Relaxed structures: ZrTiAs2Te2

One point defect at a time was put into ZrTiAs2Te2: Zr-on-Ti antisite; Te-on-Ti antisite. The perfect cell has 30 atoms. Its lattice was held, and the atoms relaxed.

A neutral Zr-on-Ti antisite in ZrTiAs2Te2 (Imm2), 30-atom cell, relaxed in r2SCAN:
30
Lattice="5.502 -2.6752 6.638 -5.502 2.6752 6.638 -7.336 -5.3504 0" pbc="T T T"
Zr -7.33 -5.339 0.014
As -5.502 -3.987 1.663
As -1.83 -1.366 1.657
Ti -3.667 -5.343 3.16
Ti -3.663 0 3.155
Ti -0.001 -0.007 3.16
Te -7.344 -2.725 4.33
Te -3.672 -2.675 4.307
Te 0.004 -2.675 4.307
Te -5.502 -5.35 5.355
Te -1.831 -5.341 5.357
Te -5.449 0.006 5.413
Te -1.837 -0.01 5.357
Zr -5.51 -2.678 6.637
Zr -1.834 -2.675 6.618
Zr 1.842 -2.672 6.637
Zr -9.176 -2.686 6.652
As -3.671 -6.664 8.295
As -3.703 -4.059 8.256
As 0.031 -4.054 8.265
As -7.333 -4.037 8.295
As -7.34 -1.31 8.295
As -3.699 -1.296 8.265
As 0.035 -1.292 8.256
As -3.668 1.312 8.301
Ti -5.507 -2.675 9.793
Zr -1.834 -2.675 9.821
Te -5.502 -5.35 10.952
Te -1.826 0.05 10.968
Te -3.721 -2.681 12.051

A neutral Zr-on-Ti antisite in ZrTiAs2Te2 (Imm2), 30-atom cell, relaxed in PBEsol:
30
Lattice="5.4041 -2.6509 6.5521 -5.4041 2.6509 6.5521 -7.2055 -5.3018 0" pbc="T T T"
Zr -7.2 -5.291 0.011
As -5.404 -3.945 1.646
As -1.799 -1.36 1.64
Ti -3.602 -5.294 3.118
Ti -3.6 0 3.114
Ti -0.001 -0.008 3.118
Te -7.214 -2.703 4.249
Te -3.607 -2.65 4.228
Te 0.004 -2.651 4.228
Te -5.404 -5.302 5.303
Te -1.799 -5.292 5.305
Te -1.804 -0.01 5.305
Te -5.349 0.006 5.362
Zr -5.414 -2.653 6.548
Zr -1.801 -2.651 6.536
Zr 1.811 -2.649 6.548
Zr -9.012 -2.662 6.563
As -3.605 -6.598 8.193
As -7.203 -4.005 8.193
As -3.638 -4.029 8.151
As 0.032 -4.024 8.16
As -7.208 -1.291 8.192
As -3.635 -1.278 8.16
As 0.036 -1.273 8.151
As -3.603 1.294 8.199
Ti -5.406 -2.651 9.666
Zr -1.801 -2.651 9.696
Te -5.404 -5.302 10.787
Te -1.792 0.052 10.801
Te -3.658 -2.657 11.914

A neutral Te-on-Ti antisite in ZrTiAs2Te2 (Imm2), 30-atom cell, relaxed in r2SCAN:
30
Lattice="5.502 -2.6752 6.638 -5.502 2.6752 6.638 -7.336 -5.3504 0" pbc="T T T"
Zr -7.321 -5.33 0.01
As -5.491 -4 1.659
As -1.813 -1.371 1.654
Ti -3.674 -5.313 3.154
Ti -3.594 -0.003 3.16
Ti 0.006 -0.038 3.154
Te -3.649 -2.661 4.33
Te -0.019 -2.689 4.33
Te -7.345 -2.798 4.35
Te -5.502 -5.35 5.339
Te -1.843 -5.324 5.37
Te -1.825 -0.027 5.37
Te -5.398 0.01 5.501
Zr -9.185 -2.695 6.648
Zr -5.537 -2.665 6.625
Zr 1.869 -2.686 6.625
Zr -1.834 -2.675 6.713
As -3.799 -4.124 8.192
As 0.137 -4.123 8.216
As -3.805 -1.227 8.216
As 0.131 -1.226 8.192
As -3.67 -6.682 8.283
As -7.334 -4.019 8.283
As -7.357 -1.304 8.292
As -3.679 1.324 8.297
Ti -5.576 -2.672 9.798
Te -1.834 -2.675 9.761
Te -5.502 -5.35 10.944
Te -1.825 0.123 10.988
Te -3.772 -2.685 12.139

A neutral Te-on-Ti antisite in ZrTiAs2Te2 (Imm2), 30-atom cell, relaxed in PBEsol:
30
Lattice="5.4041 -2.6509 6.5521 -5.4041 2.6509 6.5521 -7.2055 -5.3018 0" pbc="T T T"
As -5.396 -3.962 1.645
As -1.781 -1.365 1.631
Ti -3.605 -5.262 3.114
Ti -3.534 -0.003 3.116
Ti 0.002 -0.04 3.114
Te -7.216 -2.773 4.264
Te -0.021 -2.665 4.252
Te -3.581 -2.637 4.252
Te -5.404 -5.302 5.293
Te -1.808 -5.275 5.321
Te -1.795 -0.027 5.321
Te -5.299 0.012 5.451
Zr 1.839 -2.663 6.534
Zr -5.442 -2.639 6.534
Zr -1.788 -7.933 6.558
Zr -9.021 -2.671 6.558
Zr -1.801 -2.651 6.631
As -3.74 -4.089 8.089
As 0.138 -4.087 8.116
As -3.741 -1.215 8.116
As 0.137 -1.212 8.089
As -3.602 -6.619 8.18
As -7.207 -3.984 8.18
As -7.225 -1.286 8.183
As -3.611 1.311 8.198
Te -1.801 -2.651 9.637
Ti -5.473 -2.648 9.668
Te -5.404 -5.302 10.775
Te -1.791 0.122 10.816
Te -3.708 -2.663 12.003
